Relaxed structures: Mg2CdSn5Se8

Biaxial strain was applied to Mg2CdSn5Se8 in the (001) plane. Positive strain is tensile. Indices refer to the conventional cell of the ordered crystal (Pm). The atoms and the rest of the lattice relaxed, so that the only stress is the imposed one.

Mg2CdSn5Se8 (Pm), +0.8% biaxial strain in the (001) plane, relaxed in rev-vdW-DF2 (VASP):
{"group": "Pm", "cell": {"a": 10.06, "b": 4.169, "c": 11.261, "beta": 108.38}, "sites": [["Cd", "1b", 0.9857, 0.5, 0.9655], ["Mg", "1a", 0.5167, 0, 0.546], ["Mg", "1b", 0.5869, 0.5, 0.808], ["Se", "1a", 0.0102, 0, 0.4729], ["Se", "1a", 0.406, 0, 0.7257], ["Se", "1a", 0.4164, 0, 0.3027], ["Se", "1a", 0.7973, 0, 0.9185], ["Se", "1b", 0.0187, 0.5, 0.207], ["Se", "1b", 0.1269, 0.5, 0.808], ["Se", "1b", 0.5544, 0.5, 0.038], ["Se", "1b", 0.6756, 0.5, 0.6013], ["Sn", "1a", 0.3546, 0, 0.9582], ["Sn", "1a", 0.8184, 0, 0.1762], ["Sn", "1a", 0.9358, 0, 0.6908], ["Sn", "1b", 0.1889, 0.5, 0.4671], ["Sn", "1b", 0.6076, 0.5, 0.314]]}

Mg2CdSn5Se8 (Pm), +1.6% biaxial strain in the (001) plane, relaxed in rev-vdW-DF2 (VASP):
{"group": "Pm", "cell": {"a": 10.14, "b": 4.202, "c": 11.232, "beta": 108.69}, "sites": [["Cd", "1b", 0.982, 0.5, 0.965], ["Mg", "1a", 0.5202, 0, 0.5466], ["Mg", "1b", 0.5856, 0.5, 0.8071], ["Se", "1a", 0.0124, 0, 0.4741], ["Se", "1a", 0.4062, 0, 0.7237], ["Se", "1a", 0.4193, 0, 0.3023], ["Se", "1a", 0.7963, 0, 0.9184], ["Se", "1b", 0.0145, 0.5, 0.2074], ["Se", "1b", 0.1258, 0.5, 0.8103], ["Se", "1b", 0.554, 0.5, 0.037], ["Se", "1b", 0.6764, 0.5, 0.6025], ["Sn", "1a", 0.3564, 0, 0.957], ["Sn", "1a", 0.8169, 0, 0.1762], ["Sn", "1a", 0.9377, 0, 0.6912], ["Sn", "1b", 0.1883, 0.5, 0.467], ["Sn", "1b", 0.6082, 0.5, 0.3143]]}

Mg2CdSn5Se8 (Pm), +2.4% biaxial strain in the (001) plane, relaxed in rev-vdW-DF2 (VASP):
{"group": "Pm", "cell": {"a": 10.219, "b": 4.235, "c": 11.204, "beta": 109.01}, "sites": [["Cd", "1b", 0.9786, 0.5, 0.9646], ["Mg", "1a", 0.5235, 0, 0.5469], ["Mg", "1b", 0.5843, 0.5, 0.806], ["Se", "1a", 0.0141, 0, 0.4755], ["Se", "1a", 0.4065, 0, 0.7216], ["Se", "1a", 0.4223, 0, 0.3016], ["Se", "1a", 0.7956, 0, 0.9183], ["Se", "1b", 0.0104, 0.5, 0.2079], ["Se", "1b", 0.1247, 0.5, 0.8125], ["Se", "1b", 0.5536, 0.5, 0.0358], ["Se", "1b", 0.677, 0.5, 0.6035], ["Sn", "1a", 0.3581, 0, 0.9557], ["Sn", "1a", 0.8155, 0, 0.1763], ["Sn", "1a", 0.9396, 0, 0.692], ["Sn", "1b", 0.1872, 0.5, 0.4672], ["Sn", "1b", 0.6089, 0.5, 0.3144]]}

Mg2CdSn5Se8 (Pm), +2.4% biaxial strain in the (001) plane, other dimensions held, relaxed in rev-vdW-DF2 (VASP):
{"group": "Pm", "cell": {"a": 10.22, "b": 4.235, "c": 11.318, "beta": 108.47}, "sites": [["Cd", "1b", 0.9792, 0.5, 0.9638], ["Mg", "1a", 0.525, 0, 0.5491], ["Mg", "1b", 0.585, 0.5, 0.8071], ["Se", "1a", 0.0108, 0, 0.474], ["Se", "1a", 0.4094, 0, 0.7243], ["Se", "1a", 0.4231, 0, 0.3068], ["Se", "1a", 0.7968, 0, 0.9192], ["Se", "1b", 0.01, 0.5, 0.2056], ["Se", "1b", 0.1251, 0.5, 0.8117], ["Se", "1b", 0.5532, 0.5, 0.0367], ["Se", "1b", 0.6781, 0.5, 0.6039], ["Sn", "1a", 0.3586, 0, 0.9545], ["Sn", "1a", 0.8145, 0, 0.1737], ["Sn", "1a", 0.9409, 0, 0.6922], ["Sn", "1b", 0.1824, 0.5, 0.4618], ["Sn", "1b", 0.6079, 0.5, 0.3157]]}
